Crystal record: CaMgHfZrN4 (P2/m)

This crystal was built from Mg2HfZrN4 (P2/m) by replacing 50% of the Mg by Ca in an ordered pattern.

How was it computed?
HSE06: hybrid DFT (our DFT code), gave the structure
r2SCAN: meta-GGA DFT (our DFT code), relaxed for itself
PET-OMat-S: machine-learned potential, relaxed for itself
TPSS: meta-GGA DFT (Quantum ESPRESSO), at the HSE06 geometry

Computing times, on virtual CPUs of a shared Intel Xeon server
Method | k-points | One run
HSE06 (our DFT code) | 4×7×4 | 2.1 min on 2 CPUs
r2SCAN (our DFT code) | 5×8×5 | 1.8 min on 1 CPU
TPSS (Quantum ESPRESSO) | 5×8×5 | not given
MS-PBEl (VASP) | 5×8×5 | not given
DD-r2SCANH (our DFT code) | 3×5×3 | 88 s on 1 CPU
PET-OMat-S | n/a | under 1 s on 1 CPU
One run is the wall time to compute the 8-atom cell from scratch, at fixed geometry with those k-points, plus any analysis of its bands, orbitals and charges, which differs between methods. One run of DD-r2SCANH (our DFT code) leaves out the run for its permittivity. Semilocal runs correct the energies, forces and stresses of HSE06 (our DFT code) for a coarse k-mesh, and a single run's time leaves them out.

What does the calculation predict?
Property | Method and value
Band gap (eV) | HSE06 gives 1.73, r2SCAN gives 1.14, TPSS gives 0.81
Formation energy (eV/atom) | HSE06 gives −1.520, r2SCAN gives −1.671, PET-OMat-S gives −1.514
Volume per atom (Å³) | HSE06 gives 12.29, r2SCAN gives 12.35, PET-OMat-S gives 12.50
Bulk modulus (GPa) | PET-OMat-S gives 169
Harmonic-mean hole mass (m_e) | r2SCAN gives 0.43
Shear modulus (GPa) | PET-OMat-S gives 118

In HSE06 the gap is nearly direct.

What is known of its stability?
At 0 K, HSE06 finds no imaginary vibration at the zone centre. Its HSE06 energy of mixing from Mg2HfZrN4 and Ca2HfZrN4 in the P2/m structure is +41 meV/atom.

Where are the atoms?
{"space_group": "P2/m (No. 10)", "abc_angstrom": [5.627, 3.246, 5.708], "angles": [90, 109.44, 90], "sites": [["N", "2m", 0.2453, 0, 0.7263], ["N", "2n", 0.261, 0.5, 0.2815], ["Ca", "1a", 0, 0, 0], ["Mg", "1e", 0.5, 0.5, 0], ["Zr", "1g", 0.5, 0, 0.5], ["Hf", "1f", 0, 0.5, 0.5]]}

Ca has 6 N at 2.40 to 2.41 Å; Hf has 6 N at 2.22 to 2.24 Å; Mg has 6 N at 2.37 to 2.41 Å.